Relaxed structures: Sn2ZnO3

Sheets with different numbers of (010) layers were taken from layered Sn2ZnO3, stacked as in the bulk. Indices refer to the conventional cell of the ordered crystal (Pmn21). Each sheet stands free in vacuum, and its atoms and in-plane lattice relaxed.

Sn2ZnO3 (Pmn21), relaxed in rVV10 (our DFT code):
{"group": "Pmn2_1", "cell": {"a": 3.391, "b": 4.73, "c": 14.522}, "sites": [["O", "2a", 0, 0.2683, 0.2709], ["O", "2a", 0, 0.7525, 0.6022], ["O", "2a", 0, 0.9194, 0.94], ["Sn", "2a", 0, 0.0077, 0.7952], ["Sn", "2a", 0, 0.5006, 0.1445], ["Zn", "2a", 0, 0.0015, 0.4972]]}

Sn2ZnO3 (Pmn21), relaxed in LDA (CP2K):
{"group": "Pmn2_1", "cell": {"a": 3.315, "b": 4.606, "c": 13.702}, "sites": [["O", "2a", 0, 0.2916, 0.2741], ["O", "2a", 0, 0.7317, 0.6075], ["O", "2a", 0, 0.9449, 0.9379], ["Sn", "2a", 0, 0.5343, 0.1451], ["Sn", "2a", 0, 0.9886, 0.7869], ["Zn", "2a", 0, 0.9845, 0.4984]]}

A sheet of Sn2ZnO3 (Pmn21), 1 layer, relaxed in r2SCAN+D3(BJ) (our DFT code):
12
Lattice="3.3767 0 0 0 9.7481 0 0 0 17.7352" pbc="T T F"
O 0 1.232 6.666
Sn 0 7.013 6.897
Zn 1.688 0.437 7.021
O 1.688 8.277 7.207
Sn 0 2.972 7.774
O 1.688 2.002 8.736
O 0 6.876 8.999
Sn 1.688 7.846 9.961
O 0 3.403 10.528
Zn 0 5.311 10.714
Sn 1.688 2.139 10.839
O 1.688 6.106 11.07

A sheet of Sn2ZnO3 (Pmn21), 1 layer, relaxed in rVV10 (our DFT code):
12
Lattice="3.4368 0 0 0 9.7287 0 0 0 17.7352" pbc="T T F"
O 0 1.272 6.584
Sn 0 6.927 6.835
Zn 1.718 0.437 6.868
O 1.718 8.234 7.042
Sn 0 3.005 7.786
O 1.718 2.014 8.751
O 0 6.878 8.984
Sn 1.718 7.869 9.95
O 0 3.37 10.693
Sn 1.718 2.063 10.9
Zn 0 5.302 10.867
O 1.718 6.136 11.151

A sheet of Sn2ZnO3 (Pmn21), 1 layer, relaxed in LDA (CP2K):
12
Lattice="3.3802 0 0 0 9.3604 0 0 0 17.7352" pbc="T T F"
O 0 1.233 6.682
Sn 0 6.658 6.898
Zn 1.69 0.45 7.022
O 1.69 7.908 7.23
Sn 0 2.92 7.861
O 1.69 1.892 8.744
O 0 6.572 8.991
Sn 1.69 7.6 9.874
O 0 3.228 10.506
Zn 0 5.13 10.713
Sn 1.69 1.978 10.837
O 1.69 5.913 11.053

A sheet of Sn2ZnO3 (Pmn21), 2 layers, relaxed in r2SCAN+D3(BJ) (our DFT code):
24
Lattice="3.3149 0 0 0 14.3676 0 0 0 22.4641" pbc="T T F"
Sn 0 12.192 6.672
O 1.657 12.87 7.812
O 0 10.495 7.891
Sn 0 2.885 8.643
O 1.657 8.18 8.803
Zn 0 7.345 9.032
Zn 1.657 14.364 9.006
Sn 1.657 10.226 9.18
O 0 0.87 9.254
O 0 5.621 9.805
O 1.657 3.286 9.922
Sn 1.657 5.054 11.011
Sn 0 12.238 11.454
O 0 10.469 12.542
O 1.657 12.805 12.66
O 1.657 8.054 13.21
Sn 0 3.043 13.284
Zn 1.657 0.161 13.432
Zn 0 7.18 13.458
O 0 0.997 13.661
Sn 1.657 10.069 13.821
O 1.657 3.311 14.573
O 0 5.686 14.652
Sn 1.657 5.009 15.792

A sheet of Sn2ZnO3 (Pmn21), 2 layers, relaxed in rVV10 (our DFT code):
24
Lattice="3.3868 0 0 0 14.6508 0 0 0 22.4641" pbc="T T F"
Sn 0 12.405 6.501
O 1.693 13.142 7.635
O 0 10.678 7.742
Sn 0 3.008 8.656
O 1.693 8.297 8.735
Zn 1.693 0.043 8.792
Zn 0 7.466 9.011
O 0 0.893 9.107
Sn 1.693 10.399 9.062
O 0 5.743 9.859
O 1.693 3.342 9.983
Sn 1.693 5.163 11.086
Sn 0 12.489 11.378
O 0 10.667 12.481
O 1.693 13.069 12.605
Sn 0 3.074 13.402
O 1.693 8.219 13.357
Zn 1.693 0.141 13.453
O 0 0.971 13.729
Zn 0 7.368 13.672
Sn 1.693 10.333 13.808
O 1.693 3.353 14.722
O 0 5.816 14.829
Sn 1.693 5.08 15.963

A sheet of Sn2ZnO3 (Pmn21), 2 layers, relaxed in LDA (CP2K):
24
Lattice="3.3008 0 0 0 14.1259 0 0 0 22.4641" pbc="T T F"
Sn 0 11.992 6.656
O 0 10.293 7.848
O 1.65 12.643 7.805
Sn 0 2.877 8.819
O 1.65 8.052 8.933
Zn 1.65 14.1 9.035
Sn 1.65 10.105 9.144
Zn 0 7.234 9.205
O 0 0.831 9.311
O 0 5.517 9.965
O 1.65 3.201 10.118
Sn 1.65 4.974 11.184
Sn 0 12.037 11.28
O 0 10.264 12.346
O 1.65 12.58 12.499
O 1.65 7.894 13.154
Zn 1.65 0.171 13.259
Sn 0 3.042 13.32
Zn 0 7.037 13.429
O 0 0.989 13.531
Sn 1.65 9.94 13.645
O 1.65 3.23 14.616
O 0 5.58 14.659
Sn 1.65 4.929 15.808
